Relaxed structures: YbPd2Pt

Superlattices of YbPd2Pt and YbPtPb2 were built with (001) interfaces. Each has n planes of Pd and then n of Pb, and n was varied. Each stands free: its atoms and lattice relaxed, so the two kinds of layer share one in-plane lattice. The two pure crystals are given unstrained, in the same structure.

YbPd2Pt (P4/mmm), relaxed in r2SCAN (VASP) (doubtful: two programs disagree under PBEsol):
{"group": "P4/mmm", "cell": {"a": 4.077, "c": 3.938}, "sites": [["Pd", "2e", 0, 0.5, 0.5], ["Pt", "1c", 0.5, 0.5, 0], ["Yb", "1a", 0, 0, 0]]}

YbPd2Pt (P4/mmm), relaxed in rVV10+SOC (our DFT code):
{"group": "P4/mmm", "cell": {"a": 4.167, "c": 4.072}, "sites": [["Pd", "2e", 0, 0.5, 0.5], ["Pt", "1c", 0.5, 0.5, 0], ["Yb", "1a", 0, 0, 0]]}

YbPd2Pt (P4/mmm), relaxed in SCAN (VASP):
{"group": "P4/mmm", "cell": {"a": 4.04, "c": 3.899}, "sites": [["Pd", "2e", 0, 0.5, 0.5], ["Pt", "1c", 0.5, 0.5, 0], ["Yb", "1a", 0, 0, 0]]}

YbPdPtPb (P4/mmm), 1 + 1 superlattice, unstable to distortion according to a learned potential, relaxed in PBEsol (VASP) (doubtful: two programs disagree under PBEsol):
{"group": "P4/mmm", "cell": {"a": 4.284, "c": 8.278}, "sites": [["Pb", "2f", 0, 0.5, 0], ["Pd", "2e", 0, 0.5, 0.5], ["Pt", "2h", 0.5, 0.5, 0.2781], ["Yb", "2g", 0, 0, 0.2885]]}

YbPdPtPb (P4/mmm), 1 + 1 superlattice, unstable to distortion according to a learned potential, relaxed in rVV10+SOC (our DFT code):
{"group": "P4/mmm", "cell": {"a": 4.373, "c": 8.842}, "sites": [["Pb", "2f", 0, 0.5, 0], ["Pd", "2e", 0, 0.5, 0.5], ["Pt", "2h", 0.5, 0.5, 0.2848], ["Yb", "2g", 0, 0, 0.2825]]}

YbPdPtPb (P4/mmm), 1 + 1 superlattice, unstable to distortion according to a learned potential, relaxed in SCAN (VASP):
{"group": "P4/mmm", "cell": {"a": 4.285, "c": 8.294}, "sites": [["Pb", "2f", 0, 0.5, 0], ["Pd", "2e", 0, 0.5, 0.5], ["Pt", "2h", 0.5, 0.5, 0.2796], ["Yb", "2g", 0, 0, 0.2874]]}

YbPdPtPb (P4/mmm), 2 + 2 superlattice, unstable to distortion according to a learned potential, relaxed in r2SCAN (VASP) (doubtful: two programs disagree under PBEsol):
{"group": "P4/mmm", "cell": {"a": 4.325, "c": 16.85}, "sites": [["Pb", "4i", 0, 0.5, 0.1463], ["Pd", "4i", 0, 0.5, 0.3912], ["Pt", "1c", 0.5, 0.5, 0], ["Pt", "1d", 0.5, 0.5, 0.5], ["Pt", "2h", 0.5, 0.5, 0.2808], ["Yb", "1a", 0, 0, 0], ["Yb", "1b", 0, 0, 0.5], ["Yb", "2g", 0, 0, 0.2896]]}

YbPdPtPb (P4/mmm), 2 + 2 superlattice, unstable to distortion according to a learned potential, relaxed in PBEsol (VASP) (doubtful: two programs disagree under PBEsol):
{"group": "P4/mmm", "cell": {"a": 4.295, "c": 16.566}, "sites": [["Pb", "4i", 0, 0.5, 0.1462], ["Pd", "4i", 0, 0.5, 0.3913], ["Pt", "1c", 0.5, 0.5, 0], ["Pt", "1d", 0.5, 0.5, 0.5], ["Pt", "2h", 0.5, 0.5, 0.2812], ["Yb", "1a", 0, 0, 0], ["Yb", "1b", 0, 0, 0.5], ["Yb", "2g", 0, 0, 0.2892]]}

YbPdPtPb (P4/mmm), 2 + 2 superlattice, unstable to distortion according to a learned potential, relaxed in rVV10+SOC (our DFT code):
{"group": "P4/mmm", "cell": {"a": 4.383, "c": 17.583}, "sites": [["Pb", "4i", 0, 0.5, 0.1441], ["Pd", "4i", 0, 0.5, 0.3905], ["Pt", "1c", 0.5, 0.5, 0], ["Pt", "1d", 0.5, 0.5, 0.5], ["Pt", "2h", 0.5, 0.5, 0.281], ["Yb", "1a", 0, 0, 0], ["Yb", "1b", 0, 0, 0.5], ["Yb", "2g", 0, 0, 0.2847]]}

YbPdPtPb (P4/mmm), 3 + 3 superlattice, unstable to distortion according to a learned potential, relaxed in r2SCAN (VASP) (doubtful: two programs disagree under PBEsol):
{"group": "P4/mmm", "cell": {"a": 4.346, "c": 25.07}, "sites": [["Pb", "2f", 0, 0.5, 0], ["Pb", "4i", 0, 0.5, 0.1924], ["Pd", "2e", 0, 0.5, 0.5], ["Pd", "4i", 0, 0.5, 0.3563], ["Pt", "2h", 0.5, 0.5, 0.0937], ["Pt", "2h", 0.5, 0.5, 0.283], ["Pt", "2h", 0.5, 0.5, 0.4282], ["Yb", "2g", 0, 0, 0.0959], ["Yb", "2g", 0, 0, 0.2882], ["Yb", "2g", 0, 0, 0.4291]]}

YbPdPtPb (P4/mmm), 3 + 3 superlattice, unstable to distortion according to a learned potential, relaxed in PBEsol (VASP) (doubtful: two programs disagree under PBEsol):
{"group": "P4/mmm", "cell": {"a": 4.316, "c": 24.626}, "sites": [["Pb", "2f", 0, 0.5, 0], ["Pb", "4i", 0, 0.5, 0.1922], ["Pd", "2e", 0, 0.5, 0.5], ["Pd", "4i", 0, 0.5, 0.3564], ["Pt", "2h", 0.5, 0.5, 0.0942], ["Pt", "2h", 0.5, 0.5, 0.2831], ["Pt", "2h", 0.5, 0.5, 0.4282], ["Yb", "2g", 0, 0, 0.0957], ["Yb", "2g", 0, 0, 0.2879], ["Yb", "2g", 0, 0, 0.4292]]}

YbPtPb2 (P4/mmm), unstable to distortion according to a learned potential, relaxed in PBEsol (VASP) (doubtful: two programs disagree under PBEsol):
{"group": "P4/mmm", "cell": {"a": 4.487, "c": 4.472}, "sites": [["Pb", "2e", 0, 0.5, 0.5], ["Pt", "1c", 0.5, 0.5, 0], ["Yb", "1a", 0, 0, 0]]}

YbPtPb2 (P4/mmm), unstable to distortion according to a learned potential, relaxed in rVV10+SOC (our DFT code):
{"group": "P4/mmm", "cell": {"a": 4.614, "c": 4.621}, "sites": [["Pb", "2e", 0, 0.5, 0.5], ["Pt", "1c", 0.5, 0.5, 0], ["Yb", "1a", 0, 0, 0]]}

YbPtPb2 (P4/mmm), unstable to distortion according to a learned potential, relaxed in SCAN (VASP):
{"group": "P4/mmm", "cell": {"a": 4.487, "c": 4.473}, "sites": [["Pb", "2e", 0, 0.5, 0.5], ["Pt", "1c", 0.5, 0.5, 0], ["Yb", "1a", 0, 0, 0]]}
